Relaxed structures: PtPdSe2S2

A uniaxial stress strained PtPdSe2S2 along [001]. Positive strain is tensile. Indices refer to the conventional cell of the ordered crystal (P-1). The atoms and the rest of the lattice relaxed, so that the only stress is the imposed one.

PtPdSe2S2 (P-1), -1% uniaxial strain along [001], relaxed in rev-vdW-DF2 (Quantum ESPRESSO):
{"group": "P-1", "cell": {"a": 5.605, "b": 5.717, "c": 7.843, "alpha": 88.88, "beta": 87.32, "gamma": 89.8}, "sites": [["Pd", "1f", 0.5, 0, 0.5], ["Pd", "1g", 0, 0.5, 0.5], ["Pt", "1a", 0, 0, 0], ["Pt", "1e", 0.5, 0.5, 0], ["S", "2i", 0.103, 0.882, 0.5735], ["S", "2i", 0.1065, 0.6169, 0.0742], ["Se", "2i", 0.3855, 0.1108, 0.1066], ["Se", "2i", 0.3879, 0.3861, 0.6062]]}

PtPdSe2S2 (P-1), -2% uniaxial strain along [001], relaxed in rev-vdW-DF2 (Quantum ESPRESSO):
{"group": "P-1", "cell": {"a": 5.614, "b": 5.722, "c": 7.764, "alpha": 88.96, "beta": 87.62, "gamma": 89.79}, "sites": [["Pd", "1f", 0.5, 0, 0.5], ["Pd", "1g", 0, 0.5, 0.5], ["Pt", "1a", 0, 0, 0], ["Pt", "1e", 0.5, 0.5, 0], ["S", "2i", 0.1038, 0.8821, 0.5737], ["S", "2i", 0.1071, 0.6171, 0.0746], ["Se", "2i", 0.3858, 0.1111, 0.1073], ["Se", "2i", 0.3882, 0.3862, 0.6068]]}

PtPdSe2S2 (P-1), -3% uniaxial strain along [001], relaxed in rev-vdW-DF2 (Quantum ESPRESSO):
{"group": "P-1", "cell": {"a": 5.623, "b": 5.728, "c": 7.685, "alpha": 89.06, "beta": 87.9, "gamma": 89.78}, "sites": [["Pd", "1f", 0.5, 0, 0.5], ["Pd", "1g", 0, 0.5, 0.5], ["Pt", "1a", 0, 0, 0], ["Pt", "1e", 0.5, 0.5, 0], ["S", "2i", 0.1045, 0.8822, 0.574], ["S", "2i", 0.1078, 0.6173, 0.075], ["Se", "2i", 0.3862, 0.1115, 0.1079], ["Se", "2i", 0.3885, 0.3864, 0.6074]]}

PtPdSe2S2 (P-1), -3% uniaxial strain along [001], other dimensions held, relaxed in rev-vdW-DF2 (Quantum ESPRESSO):
{"group": "P-1", "cell": {"a": 5.592, "b": 5.712, "c": 7.685, "alpha": 88.81, "beta": 87.2, "gamma": 89.81}, "sites": [["Pd", "1f", 0.5, 0, 0.5], ["Pd", "1g", 0, 0.5, 0.5], ["Pt", "1a", 0, 0, 0], ["Pt", "1e", 0.5, 0.5, 0], ["S", "2i", 0.1025, 0.8818, 0.575], ["S", "2i", 0.1058, 0.6166, 0.0759], ["Se", "2i", 0.3855, 0.1104, 0.1091], ["Se", "2i", 0.3878, 0.3862, 0.6086]]}
